Relaxed structures: HfMoN2

In HfMoN2, every Hf atom was replaced by Ti or Zr. Each began in the structure of HfMoN2, and the atoms and the lattice relaxed within its symmetry.

HfMoN2 (P-3m1), unstable to distortion according to a learned potential, relaxed in LDA (GPAW):
{"group": "P-3m1", "cell": {"a": 2.902, "c": 5.725}, "sites": [["Hf", "1a", 0, 0, 0], ["Mo", "1b", 0, 0, 0.5], ["N", "2d", "1/3", "2/3", 0.7408]]}

TiMoN2 (P-3m1), relaxed in LDA (GPAW):
{"group": "P-3m1", "cell": {"a": 2.81, "c": 5.489}, "sites": [["Mo", "1b", 0, 0, 0.5], ["N", "2d", "1/3", "2/3", 0.7565], ["Ti", "1a", 0, 0, 0]]}

TiMoN2 (P-3m1), held on the lattice of HfMoN2, relaxed in LDA (GPAW):
{"group": "P-3m1", "cell": {"a": 2.902, "c": 5.724}, "sites": [["Mo", "1b", 0, 0, 0.5], ["N", "2d", "1/3", "2/3", 0.7543], ["Ti", "1a", 0, 0, 0]]}
